Be4MgSe4Te (Imm2)

This crystal was derived from Hg4ZnSe4Te (Imm2; itself made from HgSe by substitution) by replacing Zn by Mg, then replacing Hg by Be.

How was it computed?
Structure relaxed by r2SCAN in our DFT code. Relaxed separately: the hybrid HSE06 (our DFT code) and PBEsol (our DFT code).

Computing times, on virtual CPUs of a shared AMD EPYC server
Method | k-points | One run
r2SCAN (our DFT code) | 7×7×7 | 2.9 min on 1 CPU
PBEsol (our DFT code) | 7×7×7 | 88 s on 1 CPU
mBEEF (VASP) | 7×7×7 | not given
HISS (our DFT code) | 7×7×7 | 2.9 min on 12 CPUs
HSE06 (our DFT code) | 7×7×7 | 2.4 min on 12 CPUs
One run is the wall time to compute the 10-atom cell from scratch, at fixed geometry with those k-points, plus any analysis of its bands, orbitals and charges, which differs between methods.

Spin-orbit coupling is left out of the properties listed below, though the crystal holds Te.

Where are the atoms?
The crystal is orthorhombic (Imm2). Its primitive cell in extended XYZ format, in Å:
10
Lattice="0 -3.7895 0 -3.8139 0 0 1.9069 -1.8947 -13.7916" pbc="T T T"
Mg -1.907 -1.895 -8.472
Se -1.907 -3.789 -1.33
Se 0 -1.895 -3.826
Se 0 -1.895 -10.136
Se -1.907 -3.789 -12.628
Te -1.907 -3.789 -6.537
Be 0 -3.789 -0.089
Be -1.907 -1.895 -2.582
Be 0 -3.789 -5.082
Be 0 -3.789 -11.381

Mg has 2 Se at 2.53 and 2 Te at 2.71 Å.

What does the calculation predict?
Property | Method and value
Band gap (eV) | r2SCAN gives 1.74, HSE06 gives 2.04, PBEsol gives 1.14
Formation energy (eV/atom) | r2SCAN gives −0.879, HSE06 gives −0.875, PBEsol gives −0.731
Volume per atom (Å³) | r2SCAN gives 19.93, HSE06 gives 19.77, PBEsol gives 19.55
Harmonic-mean electron mass (m_e) | r2SCAN gives 0.410, HSE06 gives 0.396
Harmonic-mean hole mass (m_e) | r2SCAN gives 0.49, HSE06 gives 0.46

In r2SCAN the gap is indirect; the valence edge is mainly Te p.

What is known of its stability?
At 0 K, r2SCAN finds no imaginary vibration at the zone centre.